Relaxed structures: MnNiTe2

Films of MnNiTe2 with (11-20) faces were cut to different thicknesses. Each has the bulk's composition, and bare surfaces. Indices refer to the conventional cell of the ordered crystal (R-3m). On the cubic axes of the simpler crystal in which Mn and Ni aren't told apart, (11-20) is of the type {110}. The in-plane lattice was held at the bulk's, and all atoms relaxed.

MnNiTe2 (R-3m), spin-polarized, relaxed in PBEsol (Quantum ESPRESSO):
{"group": "R-3m", "cell": {"a": 3.819, "c": 18.953}, "sites": [["Mn", "3b", 0, 0, 0.5], ["Ni", "3a", 0, 0, 0], ["Te", "6c", 0, 0, 0.2558]]}

The (11-20) surface of MnNiTe2 (R-3m), 3.8 Å film, spin-polarized, relaxed in PBEsol (Quantum ESPRESSO) (doubtful):
8
Lattice="6.6934 -0.0101 0 -2.1706 6.25 0 0 0 14.9005" pbc="T T F"
Te 1.015 1.61 6.154
Te 3.508 4.63 6.154
Mn 3.347 -0.005 7.054
Ni -1.085 3.125 7.152
Ni 0 0 7.748
Mn 2.261 3.12 7.847
Te 4.593 1.505 8.746
Te -0.07 4.735 8.746

The (11-20) surface of MnNiTe2 (R-3m), 5.7 Å film, spin-polarized, relaxed in PBEsol (Quantum ESPRESSO):
12
Lattice="6.6934 -0.0101 0 -2.1706 6.25 0 0 0 16.8009" pbc="T T F"
Mn 3.347 -0.005 6.561
Te 0.991 1.574 6.574
Te 3.532 4.666 6.574
Ni -1.085 3.125 6.83
Ni 0 0 8.4
Te 4.52 1.514 8.4
Mn 2.261 3.12 8.4
Te 0.003 4.726 8.4
Ni -1.085 3.125 9.971
Mn 3.347 -0.005 10.24
Te 0.991 1.574 10.227
Te 3.532 4.666 10.227

The (11-20) surface of MnNiTe2 (R-3m), 7.6 Å film, spin-polarized, relaxed in PBEsol (Quantum ESPRESSO):
16
Lattice="6.6934 -0.0101 0 -2.1706 6.25 0 0 0 18.7014" pbc="T T F"
Te 0.977 1.552 6.305
Te 3.546 4.688 6.305
Mn 3.347 -0.005 6.821
Ni -1.085 3.125 6.849
Mn 2.261 3.12 8.042
Ni 0 0 8.116
Te 4.557 1.604 8.584
Te -0.034 4.636 8.584
Te 1.052 1.511 10.117
Te 3.471 4.729 10.117
Ni -1.085 3.125 10.585
Mn 3.347 -0.005 10.66
Ni 0 0 11.853
Mn 2.261 3.12 11.88
Te 4.631 1.563 12.397
Te -0.109 4.677 12.397
